Relaxed structures from a DFT study of As on O's site in SrTiO3 (Pm-3m)

They can include metastable forms and reference structures, such as a clean host or a free molecule. Learned potentials proposed many of the starting structures, and made any amorphous part.

A periodic cell (AsO77Sr26Ti26, charge +3), relaxed in r2SCAN:
130
Lattice="11.72 3.9067 0 0 11.72 -3.9067 3.9067 0 11.72" pbc="T T T"
O 1.971 7.817 -1.97
O 3.943 9.736 -2.011
Ti 5.853 9.825 -1.996
Ti 9.791 9.751 -1.984
O 5.892 11.764 -2.007
O 7.89 13.839 -2.006
Ti 1.99 9.798 -1.946
O 7.825 9.835 -1.919
O 2.151 11.701 -1.926
O 9.801 11.789 -1.935
Ti 9.863 13.628 -1.946
O 11.765 13.743 -1.902
Sr 7.701 8.033 -0.152
Sr 7.79 3.848 -0.093
O 9.316 6.017 -0.119
Sr 11.739 7.891 -0.084
O 5.855 1.985 -0.007
Sr 3.921 3.92 -0.039
O 1.837 5.864 0
O 6.048 5.863 -0.016
Sr 3.904 7.833 -0.018
O 2.012 9.718 0.033
O 5.804 9.815 -0.018
O 9.847 9.794 -0.033
Sr 3.957 11.691 0.033
Sr 7.827 11.746 -0.007
Sr 11.764 11.705 0.003
O 9.771 13.769 -0.014
O 1.905 1.9 0.069
Ti 9.27 6.153 1.668
O 10.021 4.13 1.767
O 3.867 5.816 1.794
O 5.801 3.916 1.934
Ti 1.926 5.83 1.944
O 5.895 7.809 1.908
O 9.534 7.916 1.904
Ti 5.89 9.771 1.946
O 7.794 9.885 1.866
Ti 9.761 9.873 1.935
O 9.77 11.757 1.888
Ti 2.187 1.926 1.964
O 3.966 2.014 2.008
Ti 5.981 2.008 1.952
O 1.811 3.84 1.951
Ti 5.769 5.865 1.97
O 1.959 7.776 2.001
Ti 2.026 9.697 2.015
O 3.924 9.716 2.016
O 11.69 9.75 2.027
O 2.016 11.701 1.982
O 5.795 11.736 1.983
O 11.73 13.607 2.026
O 7.816 13.654 2.011
Ti 9.749 13.685 1.998
As 11.323 5.34 2.26
O 7.663 5.718 2.345
O 10.25 5.835 3.65
O 5.963 1.937 3.892
O 1.888 1.967 3.907
Sr 3.927 3.922 3.941
O 2.059 5.826 3.904
O 5.6 5.9 3.911
Sr 3.907 7.82 3.941
O 5.929 9.744 3.902
O 9.702 9.824 3.876
Sr 3.92 11.704 3.884
Sr 7.784 11.74 3.919
Sr 11.729 11.742 3.923
O 9.76 13.663 3.915
O 13.674 13.682 3.93
Sr 7.834 3.846 3.977
Sr 7.778 7.901 3.952
Sr 11.773 7.968 4.007
Sr 11.862 3.624 4.286
O 7.868 5.875 5.567
O 3.922 2.004 5.757
O 5.905 3.917 5.834
Ti 5.901 5.855 5.825
Ti 13.681 5.861 5.84
O 9.809 7.799 5.751
O 3.924 9.77 5.814
Ti 5.886 9.754 5.849
Ti 9.782 9.793 5.835
O 11.725 9.806 5.783
O 5.865 11.723 5.831
O 13.697 11.731 5.837
Ti 5.846 1.947 5.858
O 9.783 3.916 5.857
Ti 9.794 5.873 5.944
O 5.888 7.81 5.874
O 13.651 7.823 5.891
O 7.826 9.761 5.901
Ti 13.722 9.777 5.872
O 9.75 11.73 5.866
Ti 9.748 13.679 5.872
O 11.724 13.667 5.882
Ti 13.673 13.653 5.869
O 11.741 5.824 6.003
O 3.921 5.85 6
Sr 3.975 11.569 7.588
O 5.778 1.984 7.835
Sr 3.935 3.922 7.794
Sr 7.805 3.898 7.844
Sr 11.734 3.865 7.844
O 6.031 5.846 7.796
O 9.572 5.899 7.751
O 13.84 5.857 7.796
Sr 3.957 7.801 7.796
Sr 7.817 7.851 7.827
Sr 11.729 7.858 7.788
O 5.835 9.783 7.816
O 9.824 9.753 7.781
O 13.592 9.84 7.805
Sr 7.842 11.709 7.777
Sr 11.741 11.717 7.788
O 13.744 13.689 7.813
O 11.694 5.862 9.477
O 3.92 5.88 9.644
O 9.775 3.917 9.734
Ti 5.896 5.89 9.748
Ti 13.659 5.862 9.66
O 13.669 7.854 9.691
Ti 5.836 1.969 9.772
O 7.787 1.967 9.789
O 5.847 3.905 9.801
O 13.663 3.931 9.79
Ti 9.801 5.891 9.8
O 9.798 7.832 9.751
O 3.865 1.962 9.917
O 7.832 5.864 9.894

A periodic cell (AsO77Sr26Ti26, atomic moments summing to 0.6 μB), relaxed in r2SCAN:
130
Lattice="11.72 3.9067 0 0 11.72 -3.9067 3.9067 0 11.72" pbc="T T T"
O 3.935 9.633 -2.089
O 7.813 13.559 -2.117
O 1.881 7.828 -1.971
Ti 1.985 9.839 -1.982
Ti 5.854 9.795 -1.991
Ti 9.759 9.823 -2.009
O 2.247 11.693 -1.968
O 5.831 11.697 -1.989
O 9.843 11.74 -1.952
Ti 9.773 13.733 -1.982
O 7.823 9.81 -1.861
O 11.723 13.852 -1.866
Sr 11.716 8.011 -0.196
Sr 7.76 3.857 -0.098
Sr 3.959 4 -0.112
Sr 3.898 7.854 -0.056
Sr 7.762 7.902 -0.09
O 2.358 1.958 0.005
O 5.698 1.968 -0.003
O 1.829 5.899 -0.014
O 6.023 5.86 0
O 9.376 5.876 0
O 2.055 9.758 -0.013
O 5.753 9.78 -0.015
O 9.875 9.79 -0.016
Sr 3.936 11.683 0.034
Sr 7.848 11.732 -0.039
Sr 11.723 11.762 -0.034
O 9.653 13.688 -0.007
As 11.722 5.898 1.801
O 3.905 6.051 1.792
O 7.792 9.957 1.833
O 11.727 13.742 1.827
Ti 2.322 1.992 1.867
Ti 5.933 1.967 1.917
O 2.315 3.95 1.913
O 5.824 3.913 1.938
O 9.474 3.883 1.912
Ti 1.948 5.826 1.908
Ti 5.783 5.877 1.902
Ti 9.407 5.865 1.861
O 5.943 7.855 1.935
O 9.422 7.858 1.928
Ti 1.951 9.736 1.939
Ti 9.74 9.718 1.919
Ti 5.874 9.761 1.927
O 2 11.73 1.947
O 9.879 11.726 1.943
O 1.839 7.813 1.975
O 11.722 9.562 2.035
O 3.893 9.71 2.047
O 5.765 11.742 1.972
Ti 9.764 13.634 1.951
O 7.837 13.62 2.145
O 7.632 5.843 2.342
O 4.092 1.911 2.354
O 6.136 1.949 3.941
O 1.87 1.985 3.916
Sr 3.935 3.93 3.937
Sr 7.811 3.887 3.947
O 2.067 5.84 3.9
O 5.589 5.884 3.935
O 9.866 5.862 3.905
Sr 3.884 7.823 3.88
Sr 7.78 7.85 3.927
O 5.964 9.778 3.895
O 9.675 9.78 3.888
Sr 3.904 11.704 3.867
Sr 7.806 11.701 3.887
Sr 11.714 11.702 3.88
O 9.947 13.668 3.9
O 13.551 13.692 3.898
Sr 11.728 3.855 3.988
Sr 11.729 7.893 4.008
O 3.928 2.022 5.711
O 7.795 5.908 5.702
O 3.909 9.783 5.72
O 11.717 9.817 5.741
Ti 5.863 1.936 5.82
Ti 9.775 5.848 5.789
Ti 5.866 5.866 5.806
Ti 13.685 5.855 5.792
O 9.807 7.825 5.849
Ti 5.857 9.761 5.826
Ti 9.781 9.766 5.832
Ti 13.702 9.773 5.839
O 13.698 11.725 5.824
Ti 9.736 13.676 5.812
Ti 13.647 13.663 5.828
O 5.905 3.918 5.871
O 9.729 3.914 5.868
O 5.829 7.824 5.859
O 13.63 7.826 5.895
O 7.815 9.745 5.939
O 5.869 11.728 5.867
O 9.745 11.726 5.855
O 3.887 5.837 6.034
O 11.728 5.835 5.993
O 11.722 13.658 5.982
Sr 3.906 11.56 7.646
Sr 7.865 11.656 7.738
O 5.691 1.966 7.84
Sr 3.916 3.912 7.776
Sr 7.812 3.922 7.776
Sr 11.722 3.899 7.773
O 5.997 5.873 7.809
O 9.604 5.877 7.797
O 13.873 5.852 7.831
Sr 3.917 7.817 7.787
Sr 7.821 7.812 7.768
Sr 11.73 7.824 7.782
O 5.756 9.764 7.795
O 9.879 9.765 7.791
O 13.527 9.805 7.806
Sr 11.723 11.712 7.768
O 13.804 13.647 7.793
O 7.83 1.965 9.548
O 11.722 5.839 9.541
O 3.905 5.839 9.608
Ti 5.86 1.975 9.728
O 9.767 3.911 9.744
Ti 5.879 5.925 9.703
Ti 9.794 5.894 9.687
Ti 13.671 5.874 9.711
O 5.874 3.915 9.782
O 13.678 3.908 9.783
O 9.842 7.808 9.756
O 13.665 7.818 9.755
O 7.82 5.915 9.882
O 3.914 1.962 10.036

A periodic cell (AsO77Sr26Ti26, charge +2, atomic moments summing to 0.6 μB), relaxed in r2SCAN:
130
Lattice="11.72 3.9067 0 0 11.72 -3.9067 3.9067 0 11.72" pbc="T T T"
O 5.691 7.824 -1.951
O 2.111 7.868 -1.964
O 7.818 9.557 -1.955
Ti 1.938 9.667 -1.961
Ti 5.851 9.831 -1.962
Ti 9.723 9.778 -1.974
O 3.862 10.046 -1.951
O 6.173 11.675 -1.962
O 11.707 13.536 -1.95
Ti 9.767 13.666 -1.96
O 7.802 13.817 -1.973
O 11.723 9.918 -1.943
O 9.596 11.706 -1.932
Sr 3.986 4 -0.184
Sr 11.699 7.932 -0.152
Sr 7.772 3.879 -0.078
O 2.226 2.062 0.002
O 9.627 5.843 0.003
O 1.974 5.875 -0.019
O 5.817 5.86 -0.007
Sr 3.912 7.831 -0.02
Sr 7.766 7.827 -0.046
O 9.778 9.723 0.005
O 5.853 9.766 0.004
O 1.935 9.865 -0.033
Sr 7.823 11.702 0.025
Sr 11.679 11.697 -0.007
O 9.748 13.647 0.009
Sr 3.94 11.679 0.097
Ti 2.447 2.197 1.905
O 9.772 3.857 1.936
O 2.492 4.006 1.935
Ti 5.724 5.849 1.937
Ti 9.453 5.79 1.918
Ti 1.942 5.916 1.937
O 1.791 7.826 1.91
O 11.763 9.539 1.937
O 2.025 11.728 1.941
O 9.904 11.671 1.949
O 1.281 0.426 1.951
O 4.077 1.411 1.983
Ti 5.931 1.962 1.951
O 5.575 3.879 1.963
O 7.658 5.625 1.963
As 11.872 5.773 1.983
O 3.897 6.173 1.968
O 9.685 7.717 1.973
O 6.025 7.815 1.958
O 3.907 9.648 1.952
Ti 5.864 9.72 1.952
Ti 9.758 9.72 1.951
Ti 1.944 9.767 1.96
O 7.844 9.83 1.956
O 5.792 11.705 1.975
O 7.827 13.564 1.998
Ti 9.749 13.625 1.985
O 11.721 13.748 1.966
O 5.894 1.954 3.926
O 2.187 2.067 3.897
O 9.614 5.809 3.907
O 5.831 5.88 3.927
Sr 3.907 7.84 3.94
Sr 7.791 7.819 3.936
O 9.789 9.749 3.901
O 5.872 9.767 3.914
O 13.661 9.762 3.897
Sr 3.894 11.721 3.894
Sr 7.803 11.698 3.906
Sr 11.701 11.729 3.915
O 9.806 13.635 3.899
O 13.673 13.673 3.885
Sr 7.789 3.854 3.958
Sr 11.717 7.949 4.048
Sr 11.624 3.729 4.062
Sr 3.976 3.987 4.056
O 11.735 5.793 5.747
Ti 9.766 5.851 5.815
Ti 13.684 5.864 5.8
O 9.841 7.808 5.841
Ti 5.854 9.75 5.85
O 3.908 9.83 5.821
O 13.743 11.719 5.825
O 11.725 13.588 5.849
Ti 9.744 13.687 5.846
Ti 13.63 13.657 5.833
Ti 5.85 1.922 5.876
O 3.933 2.021 5.918
O 5.946 3.912 5.884
O 9.695 3.89 5.882
O 3.9 5.803 5.879
Ti 5.884 5.861 5.865
O 7.802 5.943 5.908
O 5.795 7.836 5.899
O 13.606 7.827 5.902
O 7.809 9.695 5.858
Ti 9.76 9.772 5.864
O 11.716 9.835 5.866
Ti 13.687 9.779 5.864
O 5.938 11.738 5.869
O 9.689 11.715 5.858
Sr 15.529 15.466 7.647
Sr 7.848 11.687 7.724
O 5.845 1.957 7.839
Sr 3.899 3.901 7.792
Sr 7.825 3.901 7.783
Sr 11.712 3.921 7.804
O 13.678 5.843 7.816
O 5.823 5.903 7.815
O 9.811 5.88 7.79
Sr 3.881 7.783 7.79
Sr 7.84 7.801 7.786
Sr 11.724 7.822 7.8
O 9.75 9.752 7.812
O 13.668 9.806 7.815
O 5.832 9.883 7.842
Sr 11.726 11.722 7.782
O 13.679 13.628 7.796
O 7.835 2.053 9.679
O 5.748 3.931 9.734
O 9.866 3.912 9.732
Ti 5.854 5.811 9.729
O 7.805 5.767 9.694
Ti 9.774 5.914 9.713
Ti 13.664 5.874 9.735
O 11.709 5.992 9.748
O 13.821 7.807 9.736
Ti 5.86 1.922 9.765
O 13.585 3.899 9.758
O 3.919 1.863 9.881
O 9.76 1.966 11.709

A periodic cell (AsO77Sr26Ti26, charge +5), relaxed in r2SCAN:
130
Lattice="11.72 3.9067 0 0 11.72 -3.9067 3.9067 0 11.72" pbc="T T T"
O 11.733 13.448 -2.05
O 5.761 7.847 -1.952
O 2.137 7.859 -1.95
Ti 1.942 9.689 -1.982
O 7.823 9.664 -2.004
Ti 9.752 9.738 -1.974
Ti 5.854 9.826 -1.974
O 9.603 11.757 -1.959
O 1.361 11.948 -1.969
Ti 9.842 13.582 -1.978
O 11.736 9.919 -1.912
O 3.872 10.055 -1.931
O 6.109 11.762 -1.945
O 7.893 13.995 -1.882
Sr 7.811 3.836 -0.123
Sr 3.961 3.987 -0.065
Sr 7.746 7.913 -0.051
Sr 11.727 8.039 -0.118
O 2.035 5.887 -0.001
O 5.723 5.881 -0.001
Sr 3.912 7.835 -0.008
O 1.897 9.841 -0.023
O 5.886 9.788 -0.009
O 9.745 9.799 -0.009
Sr 7.834 11.713 0.008
Sr 11.72 11.732 0
O 9.853 13.737 -0.028
Sr 3.984 11.668 0.071
O 1.357 1.925 0.211
O 10.385 5.839 0.2
As 11.743 5.375 1.456
O 3.999 1.699 1.725
O 7.755 5.607 1.737
O 7.817 13.613 1.844
Ti 6.023 1.992 1.913
O 2.169 3.897 1.938
O 10.408 4.127 1.909
O 1.852 7.816 1.927
O 6.002 7.802 1.945
O 9.593 7.799 1.939
O 11.731 9.628 1.908
O 3.912 9.678 1.915
Ti 5.876 9.73 1.936
Ti 1.952 9.765 1.941
Ti 9.746 9.828 1.94
O 9.861 11.724 1.943
O 5.651 3.901 1.961
Ti 5.754 5.847 1.957
Ti 1.925 5.92 1.951
O 3.899 6.009 2.045
O 7.827 9.872 1.962
O 2.013 11.73 1.979
O 5.796 11.722 1.977
Ti 9.744 13.693 1.962
O 11.713 13.725 2.038
Ti 2.327 2.086 2.078
Ti 9.437 5.986 2.075
Sr 3.914 11.647 3.835
O 2.191 1.957 3.901
O 5.765 1.961 3.905
O 9.606 5.849 3.889
O 5.988 5.862 3.902
Sr 3.906 7.824 3.919
O 5.873 9.749 3.888
O 9.819 9.764 3.888
O 13.621 9.757 3.9
Sr 7.804 11.71 3.878
Sr 11.686 11.726 3.893
O 9.618 13.664 3.919
O 13.709 13.656 3.882
Sr 7.782 3.886 4.013
Sr 3.984 4.003 4.006
Sr 7.78 7.882 3.979
Sr 11.715 7.905 3.988
Sr 11.715 3.799 4.122
O 11.747 5.836 5.683
O 11.706 13.626 5.744
Ti 5.852 1.926 5.814
O 3.927 5.858 5.798
O 9.81 7.811 5.844
O 3.918 9.656 5.769
Ti 5.91 9.703 5.802
O 7.831 9.726 5.803
Ti 9.789 9.776 5.846
Ti 13.686 9.75 5.845
Ti 13.594 13.593 5.784
O 5.909 3.908 5.873
O 9.741 3.915 5.897
Ti 5.902 5.846 5.869
Ti 9.788 5.88 5.935
Ti 13.682 5.863 5.885
O 5.896 7.798 5.873
O 13.661 7.808 5.854
O 11.722 9.778 5.9
O 5.89 11.717 5.855
O 9.72 11.724 5.851
O 13.664 11.698 5.859
Ti 9.708 13.676 5.861
O 3.916 1.999 6.032
O 7.851 5.882 5.99
Sr 3.894 11.312 7.392
Sr 7.844 11.636 7.702
O 6.048 1.98 7.84
Sr 3.927 3.933 7.791
Sr 7.83 3.915 7.817
Sr 11.703 3.877 7.832
O 5.799 5.857 7.824
O 9.962 5.893 7.825
O 13.488 5.889 7.83
Sr 3.919 7.731 7.759
Sr 7.844 7.813 7.816
Sr 11.712 7.857 7.819
O 5.902 9.798 7.8
O 9.719 9.785 7.808
O 13.735 9.756 7.814
Sr 11.729 11.69 7.766
O 9.945 13.689 7.81
O 13.622 13.694 7.794
O 3.91 1.877 9.514
Ti 5.817 1.924 9.652
Ti 5.892 5.838 9.749
O 7.837 5.791 9.656
Ti 13.71 5.842 9.678
O 5.79 3.903 9.828
O 9.825 3.92 9.754
O 13.643 3.909 9.757
Ti 9.789 5.89 9.805
O 13.783 7.808 9.82
O 7.765 2.001 10.021
O 11.788 5.937 10.019

A periodic cell (AsO77Sr26Ti26, charge +4, atomic moments summing to 0.8 μB), relaxed in r2SCAN:
130
Lattice="11.72 3.9067 0 0 11.72 -3.9067 3.9067 0 11.72" pbc="T T T"
O 2.084 7.828 -1.965
O 5.81 7.825 -1.958
O 7.831 9.674 -2.023
Ti 9.768 9.71 -1.975
Ti 1.968 9.774 -1.977
Ti 5.873 9.802 -1.983
O 6.071 11.748 -1.96
O 9.634 11.749 -1.955
O 11.737 13.535 -2.025
Ti 9.834 13.558 -1.965
O 3.917 9.921 -1.929
O 11.722 9.893 -1.88
O 1.801 11.74 -1.933
O 7.894 13.972 -1.915
Sr 11.8 8.027 -0.166
Sr 7.801 3.809 -0.129
Sr 3.915 3.924 -0.07
Sr 7.745 7.903 -0.061
O 1.876 1.948 0.004
O 2.049 5.857 -0.002
O 5.644 5.87 -0.015
Sr 3.897 7.831 -0.02
O 1.915 9.746 0.001
O 5.904 9.779 -0.012
O 9.709 9.761 -0.004
Sr 3.96 11.675 0.021
Sr 7.819 11.708 0.015
Sr 11.744 11.722 -0.001
O 9.836 13.734 -0.031
O 10.305 5.941 0.255
As 11.473 5.459 1.523
O 7.675 5.585 1.64
O 3.999 1.772 1.859
Ti 2.247 1.951 1.929
Ti 6.009 1.983 1.945
O 1.999 3.838 1.941
Ti 1.91 5.858 1.949
O 5.97 7.792 1.938
O 11.697 9.618 1.877
Ti 1.975 9.725 1.948
O 3.905 9.669 1.916
Ti 5.876 9.732 1.931
Ti 9.744 9.844 1.939
O 9.855 11.726 1.919
O 7.815 13.599 1.885
O 5.654 3.891 1.956
O 10.318 4.179 2.009
Ti 5.728 5.833 1.964
O 1.849 7.781 1.964
O 9.464 7.842 2.013
O 7.801 9.91 1.99
O 2.003 11.711 1.957
O 5.76 11.715 1.953
Ti 9.761 13.692 1.969
O 11.722 13.715 2.014
O 3.863 5.932 2.087
Ti 9.285 6.061 2.174
Sr 3.925 11.669 3.84
O 1.996 1.947 3.854
O 5.833 1.948 3.894
O 6.011 5.854 3.89
Sr 3.905 7.812 3.922
O 5.842 9.741 3.884
O 13.569 9.736 3.907
O 9.829 9.782 3.897
Sr 7.801 11.736 3.905
Sr 11.7 11.723 3.903
O 9.7 13.656 3.897
O 13.712 13.668 3.898
Sr 7.764 3.839 4.033
Sr 3.938 3.919 3.952
O 9.428 5.885 3.951
Sr 7.737 7.941 4.032
Sr 11.73 7.901 3.984
Sr 11.782 3.753 4.102
O 3.911 5.835 5.75
O 11.702 5.817 5.684
Ti 13.667 5.842 5.786
O 5.871 7.793 5.849
O 3.917 9.688 5.806
Ti 5.909 9.716 5.804
O 7.825 9.744 5.806
Ti 13.705 9.737 5.847
Ti 9.802 9.777 5.849
O 5.89 11.696 5.819
O 11.728 13.636 5.781
Ti 13.639 13.6 5.81
Ti 5.854 1.912 5.854
O 3.88 1.994 5.909
O 5.887 3.898 5.852
O 9.732 3.906 5.877
Ti 5.903 5.835 5.866
O 9.793 7.809 5.86
O 13.629 7.795 5.866
O 11.719 9.771 5.926
O 9.74 11.719 5.855
O 13.675 11.701 5.87
Ti 9.739 13.666 5.859
Ti 9.772 5.872 5.965
O 7.817 5.87 6.068
Sr 3.984 11.371 7.458
Sr 7.848 11.676 7.736
O 5.941 1.955 7.799
Sr 3.937 3.903 7.771
Sr 7.807 3.88 7.832
Sr 11.71 3.859 7.814
O 5.728 5.859 7.807
O 9.971 5.874 7.835
O 13.521 5.853 7.817
Sr 3.938 7.748 7.777
Sr 7.835 7.835 7.829
Sr 11.718 7.839 7.807
O 5.913 9.76 7.788
O 9.716 9.78 7.806
O 13.756 9.756 7.815
Sr 11.731 11.682 7.77
O 9.874 13.676 7.804
O 13.658 13.719 7.814
O 3.91 1.89 9.634
O 7.829 5.801 9.607
Ti 13.691 5.827 9.638
Ti 5.831 1.944 9.734
Ti 5.901 5.89 9.719
O 7.812 1.983 9.842
O 5.808 3.912 9.751
O 9.831 3.911 9.751
O 13.669 3.917 9.796
Ti 9.778 5.874 9.818
O 13.773 7.799 9.798
O 11.791 5.916 10.03

A periodic cell (AsO35Sr12Ti12, charge +3), relaxed in r2SCAN:
60
Lattice="3.9067 7.8133 3.9067 3.9067 3.9067 -7.8133 -3.9067 7.8133 -3.9067" pbc="T T T"
Ti 1.922 9.801 -9.759
O 2.071 11.702 -9.609
O 2.068 15.567 -9.643
O 1.84 9.715 -7.771
O -1.866 9.892 -7.81
Sr 3.968 11.581 -7.749
O 2.31 13.667 -7.714
Sr 3.977 15.674 -7.736
Sr 0.067 11.601 -7.646
Ti 1.581 6.011 -5.954
Ti -2.025 9.777 -5.989
O 0.03 13.592 -5.984
O 2.806 4.384 -5.919
As 3.935 5.835 -5.933
O 3.869 9.572 -5.945
Ti 5.777 9.662 -5.923
O 5.735 11.697 -5.863
Ti 5.785 13.653 -5.882
O 3.891 17.515 -5.883
O -1.891 7.834 -5.839
O 1.552 7.842 -5.839
Ti 1.878 9.739 -5.793
O 2.026 11.707 -5.838
Ti 1.956 13.603 -5.801
O 1.828 15.679 -5.833
O 3.882 13.781 -5.731
O -0.092 9.887 -5.607
Sr 3.867 11.688 -3.989
Sr 3.841 15.667 -3.982
O -1.988 5.917 -3.9
O 1.867 5.873 -3.948
Sr -0.086 7.76 -3.89
O 2.173 9.755 -3.916
O 5.783 9.849 -3.862
Sr -0.033 11.774 -3.903
O 1.866 13.693 -3.893
O 5.73 13.736 -3.917
Sr -0.094 3.92 -3.825
Sr 3.901 7.903 -3.796
O -2.717 9.694 -3.442
O 0.128 9.674 -2.338
O -1.907 3.916 -2.001
Ti 1.947 5.871 -2.041
Ti 5.879 9.667 -1.998
O 3.761 13.327 -1.963
Ti 1.837 13.636 -1.959
O -0.058 13.704 -1.967
O 1.862 3.881 -1.862
O 0.013 5.901 -1.939
O 2.105 7.815 -1.929
Ti 2.025 9.803 -1.944
O 3.977 10.033 -1.851
O 1.756 11.704 -1.926
Ti -1.559 9.701 -1.708
Sr -0.103 4.037 -0.194
O 1.981 5.828 0.001
Sr 3.827 7.768 0.003
O 1.807 9.746 -0.025
O 3.867 9.68 1.868
Sr 3.824 7.645 3.629

A periodic cell (AsO35Sr12Ti12, charge +5), relaxed in r2SCAN:
60
Lattice="3.9067 7.8133 3.9067 3.9067 3.9067 -7.8133 -3.9067 7.8133 -3.9067" pbc="T T T"
O 0.042 9.845 -9.7
O 1.195 13.811 -8.158
O 2.065 9.652 -7.797
O -1.918 9.773 -7.807
Sr -0.003 11.587 -7.729
Sr 3.952 15.699 -7.72
O 5.323 7.609 -6.058
O 1.847 11.724 -5.975
O 3.86 13.598 -6.044
Ti 1.659 5.692 -5.929
O 0.094 9.508 -5.903
Ti -1.915 9.727 -5.892
Ti 5.794 9.832 -5.86
Ti 2 9.858 -5.874
O -0.073 6.001 -5.754
O 3.91 9.961 -5.771
O 2.031 15.616 -5.846
O 2.595 7.644 -5.707
Ti 1.964 13.694 -5.719
As 3.978 6.498 -5.6
O 2.173 5.787 -4.007
Sr 0.027 11.75 -3.967
Sr 0.043 3.842 -3.865
Sr 0.145 7.746 -3.925
O -1.726 9.617 -3.898
O 5.913 9.67 -3.913
O 1.939 9.821 -3.86
Sr 3.879 11.715 -3.946
O 2.05 13.596 -3.916
O 5.742 13.739 -3.882
Sr 3.899 15.641 -3.947
Sr 3.907 8.132 -3.472
O 0.045 5.787 -2.12
Ti -1.573 9.575 -2.092
Ti -1.892 5.828 -1.959
Ti 2.052 5.899 -1.974
O 1.911 7.828 -1.96
O 5.853 11.71 -2.049
O -0.068 13.464 -2.016
O 1.798 15.583 -2.026
O 0.026 2.001 -1.858
O 2.092 3.846 -1.928
O 3.964 9.823 -1.853
Ti 5.975 9.755 -1.928
Ti 2.062 9.884 -1.894
O 2.065 11.752 -1.874
Ti 1.819 13.688 -1.875
O 3.931 5.948 -1.824
O -1.791 7.803 -1.818
O 0.085 9.958 -1.705
Sr 0.029 4.044 -0.333
O 1.882 5.844 -0.012
Sr 0.13 7.753 0.022
O 2.065 9.718 0.047
O 1.84 13.755 0.015
Sr 3.895 7.829 0.059
Ti 1.967 9.778 1.925
O 1.91 11.716 1.896
O 2.05 7.788 2.006
Sr 3.886 7.778 3.844

A periodic cell (AsO35Sr12Ti12, charge +5), relaxed in HSE06:
60
Lattice="3.9067 7.8133 3.9067 3.9067 3.9067 -7.8133 -3.9067 7.8133 -3.9067" pbc="T T T"
Ti 1.904 9.709 -9.744
O 1.414 11.927 -9.733
O -1.839 9.845 -7.795
O 1.845 9.808 -7.786
Sr 3.935 11.691 -7.752
O 2.188 13.713 -7.766
Sr -0.021 11.642 -7.573
O 2.6 5.843 -7.517
As 3.942 5.337 -6.299
Ti -2.052 9.747 -5.989
O 2.608 4.123 -5.86
O -1.89 7.832 -5.86
O 3.905 9.679 -5.917
Ti 5.749 9.754 -5.925
O 0.021 13.626 -5.934
O 3.918 17.391 -5.923
O 1.787 7.825 -5.827
Ti 1.864 9.803 -5.836
O 2.026 11.733 -5.84
O 5.8 11.719 -5.841
Ti 1.962 13.65 -5.78
O 1.879 15.67 -5.843
Ti 1.651 6.016 -5.718
O -0.033 9.863 -5.643
O 3.993 13.755 -5.633
Sr 3.901 11.678 -3.991
Sr -0.051 3.908 -3.85
O -1.935 5.88 -3.926
O 1.807 5.867 -3.897
Sr -0.128 7.836 -3.896
Sr 3.926 7.845 -3.859
O 2.116 9.775 -3.895
O 5.825 9.798 -3.895
Sr -0.01 11.803 -3.939
O 1.896 13.686 -3.924
Sr 3.832 15.669 -3.917
O -2.549 9.703 -3.625
O 0.072 9.637 -2.128
O 3.871 13.494 -2.117
Ti 5.943 9.68 -2.021
Ti 2.113 9.769 -2.035
O -0.005 13.631 -2.048
Ti 1.869 13.573 -1.989
O -1.836 3.94 -1.912
O 1.846 3.939 -1.889
Ti 1.927 5.906 -1.935
O -0.067 6.1 -1.894
O 2.122 7.848 -1.941
O 3.987 9.969 -1.87
O -1.873 11.719 -1.918
O 1.88 11.704 -1.943
Ti -1.612 9.922 -1.76
Sr -0.021 15.292 -0.441
Sr -0.021 4.084 -0.115
Sr 3.907 7.78 -0.068
O 1.948 5.89 -0.009
O 1.841 9.788 0.025
Sr 0.098 11.741 0.065
Ti 1.951 9.74 1.817
O 3.902 9.687 1.772

A periodic cell (AsO35Sr12Ti12, charge +4, net moment 1 μB), relaxed in HSE06:
60
Lattice="3.9067 7.8133 3.9067 3.9067 3.9067 -7.8133 -3.9067 7.8133 -3.9067" pbc="T T T"
O 1.874 11.756 -9.718
O -1.861 9.825 -7.843
O 1.861 9.754 -7.778
O 2.011 13.712 -7.824
Sr 0.014 11.605 -7.59
O 2.496 5.935 -7.515
As 3.667 5.377 -6.313
O 3.925 17.495 -5.95
O 5.761 7.762 -5.865
O 3.877 9.715 -5.912
Ti 5.767 9.739 -5.859
Ti 1.902 9.81 -5.875
O 2.002 11.739 -5.87
O 2.469 4.179 -5.786
O 1.743 7.858 -5.774
Ti -1.998 9.73 -5.809
O -0.013 9.864 -5.751
O 5.828 11.709 -5.815
Ti 1.976 13.638 -5.814
O 1.914 15.66 -5.845
O 3.942 13.714 -5.7
Ti 1.519 6.096 -5.627
Sr 3.91 11.654 -4.002
O 1.813 13.659 -3.954
O -1.894 5.852 -3.941
O 1.674 5.929 -3.864
O -2.023 9.762 -3.881
O 2.051 9.806 -3.886
O 5.827 9.786 -3.913
Sr -0.04 11.745 -3.927
Sr 3.855 15.696 -3.939
Sr -0.025 3.869 -3.801
Sr -0.124 7.918 -3.8
Sr 3.963 7.864 -3.838
O 3.81 13.497 -2.233
O 3.888 5.837 -2.065
Ti -1.947 5.916 -1.957
O 0.063 9.749 -1.988
Ti 2.108 9.772 -2.03
O -0.036 13.569 -2
Ti 1.875 13.556 -2.008
O 1.992 15.611 -1.994
O -1.884 3.881 -1.905
O 1.884 3.953 -1.949
Ti 1.975 5.88 -1.897
O -0.041 5.981 -1.855
O 2.07 7.87 -1.931
Ti 5.945 9.667 -1.926
Ti -1.686 9.825 -1.865
O 3.982 9.952 -1.906
O 1.893 11.707 -1.935
Sr 0.054 15.262 -0.39
Sr 0.025 4.106 -0.139
O 1.966 5.892 -0.001
Sr 0.036 7.803 0.027
Sr 3.92 7.795 -0.022
O 1.915 9.782 0.038
Sr 0.07 11.718 0.05
Ti 1.983 9.779 1.829
O 3.921 9.694 1.868
